Trigonal Rb4CdP2 from first principles

The starting structure is a calculated one, made by putting other elements into a structure from the Materials Project or the Crystallography Open Database and relaxing it with the learned potential PET-OMat.

VASP relaxed the cell in r2SCAN, with PBE PAW potentials (P, Rb_sv, Cd), a 450 eV cutoff, Gaussian smearing of 0.02 eV. That geometry also served for the hybrid HSE06 (Quantum ESPRESSO). A copy was also relaxed with PBEsol (VASP).

Computing times, on virtual CPUs of a shared Intel Xeon server
Method | k-points | One run
r2SCAN (VASP) | 5×5×5 | not given
r2SCAN (GPAW) | 5×5×5 | 14 min on 8 CPUs
PBEsol (VASP) | 5×5×5 | not given
SCAN+rVV10 (VASP) | 5×5×5 | not given
r2SCAN+D3(BJ) (VASP) | 5×5×5 | not given
HSE06 (Quantum ESPRESSO) | 3×3×3 | not given
N12-SX (VASP) | 3×3×3 | not given
One run is the wall time to compute the 7-atom cell from scratch, at fixed geometry with those k-points, plus any analysis of its bands, orbitals and charges, which differs between methods. Semilocal runs correct the energies, forces and stresses of N12-SX (VASP) for a coarse k-mesh, and a single run's time leaves them out.

The formation energy's elemental references include orthorhombic P.

The crystal is trigonal (R-3m). Its primitive cell in POSCAR format:
Rb4CdP2
1.0
-5.9571 0 0
2.9785 -5.159 0
2.9785 1.7197 9.2529
P Rb Cd
2 4 1
Direct
0.173 0.0865 0.2594
0.827 0.9135 0.7406
0.4164 0.2082 0.6246
0.5836 0.7918 0.3754
0.7782 0.3891 0.1673
0.2218 0.6109 0.8327
0 0 0

Property | Method and value
Band gap (eV) | r2SCAN gives 0.96, HSE06 gives 1.26, PBEsol gives 0.67
Formation energy (eV/atom) | r2SCAN gives −0.441, PBEsol gives −0.308
Volume per atom (Å³) | r2SCAN gives 40.62, PBEsol gives 39.16
Bulk modulus (GPa) | r2SCAN gives 16, PBEsol gives 16
Harmonic-mean electron mass (m_e) | r2SCAN gives 0.282, PBEsol gives 0.258
Harmonic-mean hole mass (m_e) | r2SCAN gives 2.17, PBEsol gives 1.87

In r2SCAN the gap is indirect; the valence edge is mainly P p; the conduction edge is mainly P s and Rb s.

At 0 K, PBEsol finds no imaginary vibration at the zone centre.